Relaxed structures: Ga3P2As

In Ga3P2As, every Ga atom was replaced by Al, Ge or In. Each began in the structure of Ga3P2As, and the atoms and the lattice relaxed within its symmetry.

Ga3P2As (C2/m), relaxed in PBEsol:
{"group": "C2/m", "cell": {"a": 13.084, "b": 3.887, "c": 11.049, "beta": 115.8}, "sites": [["As", "4i", 0.0885, 0.5, 0.8516], ["Ga", "4i", 0.0854, 0.5, 0.3625], ["Ga", "4i", 0.087, 0, 0.9848], ["Ga", "4i", 0.2479, 0, 0.6852], ["P", "4i", 0.0772, 0, 0.4827], ["P", "4i", 0.2478, 0.5, 0.8093]]}

Al3P2As (C2/m), held on the lattice of Ga3P2As, relaxed in PBEsol:
{"group": "C2/m", "cell": {"a": 13.084, "b": 3.887, "c": 11.049, "beta": 115.8}, "sites": [["Al", "4i", 0.0831, 0.5, 0.3635], ["Al", "4i", 0.0902, 0, 0.9847], ["Al", "4i", 0.2449, 0, 0.6859], ["As", "4i", 0.088, 0.5, 0.8513], ["P", "4i", 0.0767, 0, 0.4828], ["P", "4i", 0.2465, 0.5, 0.8088]]}
